Relaxed structures: CoCu

A uniaxial stress strained CoCu along [11-20]. Positive strain is tensile. The atoms and the rest of the lattice relaxed, so that the only stress is the imposed one.

CoCu (P-6m2), -1% uniaxial strain along [11-20], spin-polarized, relaxed in PBEsol (GPAW):
{"group": "Amm2", "cell": {"a": 4.19, "b": 2.436, "c": 4.283}, "sites": [["Co", "2a", 0, 0, 0.9981], ["Cu", "2b", 0.5, 0, 0.6686]]}

CoCu (P-6m2), +1% uniaxial strain along [11-20], spin-polarized, relaxed in PBEsol (GPAW):
{"group": "Amm2", "cell": {"a": 4.177, "b": 2.485, "c": 4.242}, "sites": [["Co", "2a", 0, 0, 0.9979], ["Cu", "2b", 0.5, 0, 0.3354]]}

CoCu (P-6m2), +2% uniaxial strain along [11-20], spin-polarized, relaxed in PBEsol (GPAW):
{"group": "Amm2", "cell": {"a": 4.169, "b": 2.51, "c": 4.221}, "sites": [["Co", "2a", 0, 0, 0.9956], ["Cu", "2b", 0.5, 0, 0.3377]]}

CoCu (P-6m2), +2% uniaxial strain along [11-20], other dimensions held, spin-polarized, relaxed in PBEsol (GPAW):
{"group": "Amm2", "cell": {"a": 4.184, "b": 2.51, "c": 4.262}, "sites": [["Co", "2a", 0, 0, 0.9972], ["Cu", "2b", 0.5, 0, 0.3361]]}
